Relaxed structures: CaCu2O2

Biaxial strain was applied to CaCu2O2 in the (001) plane. Positive strain is tensile. Indices refer to the conventional cell of the ordered crystal (I41/amd). The atoms and the rest of the lattice relaxed, so that the only stress is the imposed one.

CaCu2O2 (I41/amd), -2% biaxial strain in the (001) plane, relaxed in PBE (Quantum ESPRESSO) (doubtful):
{"group": "I4_1/amd", "origin": 2, "cell": {"a": 5.231, "c": 9.637}, "sites": [["Ca", "4b", 0, 0.25, 0.375], ["Cu", "8c", 0, 0, 0], ["O", "8e", 0, 0.25, 0.1376]]}

CaCu2O2 (I41/amd), -1% biaxial strain in the (001) plane, relaxed in PBE (Quantum ESPRESSO) (doubtful):
{"group": "I4_1/amd", "origin": 2, "cell": {"a": 5.285, "c": 9.569}, "sites": [["Ca", "4b", 0, 0.25, 0.375], ["Cu", "8c", 0, 0, 0], ["O", "8e", 0, 0.25, 0.1369]]}

CaCu2O2 (I41/amd), +1% biaxial strain in the (001) plane, relaxed in PBE (Quantum ESPRESSO) (doubtful):
{"group": "I4_1/amd", "origin": 2, "cell": {"a": 5.391, "c": 9.442}, "sites": [["Ca", "4b", 0, 0.25, 0.375], ["Cu", "8c", 0, 0, 0], ["O", "8e", 0, 0.25, 0.1353]]}

CaCu2O2 (I41/amd), +2% biaxial strain in the (001) plane, relaxed in PBE (Quantum ESPRESSO) (doubtful):
{"group": "I4_1/amd", "origin": 2, "cell": {"a": 5.445, "c": 9.375}, "sites": [["Ca", "4b", 0, 0.25, 0.375], ["Cu", "8c", 0, 0, 0], ["O", "8e", 0, 0.25, 0.1345]]}

CaCu2O2 (I41/amd), +2% biaxial strain in the (001) plane, other dimensions held, relaxed in PBE (Quantum ESPRESSO) (doubtful):
{"group": "I4_1/amd", "origin": 2, "cell": {"a": 5.445, "c": 9.504}, "sites": [["Ca", "4b", 0, 0.25, 0.375], ["Cu", "8c", 0, 0, 0], ["O", "8e", 0, 0.25, 0.1341]]}
